Relaxed structures: TaNbC2

One point defect at a time was put into TaNbC2: Nb vacancy; Nb-on-Ta antisite. The perfect cell has 32 atoms. Its lattice was held, and the atoms relaxed.

A neutral Nb vacancy in TaNbC2 (P4/mmm), 32-atom cell, relaxed in PBEsol (Quantum ESPRESSO):
{"group": "I4/mmm", "cell": {"a": 8.887, "c": 8.887}, "sites": [["C", "4d", 0, 0.5, 0.25], ["C", "4e", 0, 0, 0.2508], ["C", "8f", 0.25, 0.25, 0.25], ["C", "8i", 0, 0.2506, 0], ["C", "8j", 0, 0.2496, 0.5], ["Nb", "2b", 0, 0, 0.5], ["Nb", "4c", 0, 0.5, 0], ["Nb", "8h", 0.2447, 0.2447, 0], ["Ta", "16n", 0, 0.2463, 0.2457]]}

A neutral Nb-on-Ta antisite in TaNbC2 (P4/mmm), 32-atom cell, relaxed in PBEsol (Quantum ESPRESSO):
{"group": "I4/mmm", "cell": {"a": 8.887, "c": 8.887}, "sites": [["C", "4d", 0, 0.5, 0.25], ["C", "4e", 0, 0, 0.2513], ["C", "8f", 0.25, 0.25, 0.25], ["C", "8i", 0, 0.2512, 0], ["C", "8j", 0, 0.25, 0.5], ["Nb", "2a", 0, 0, 0], ["Nb", "16n", 0, 0.2496, 0.2496], ["Ta", "2b", 0, 0, 0.5], ["Ta", "4c", 0, 0.5, 0], ["Ta", "8h", 0.2497, 0.2497, 0]]}
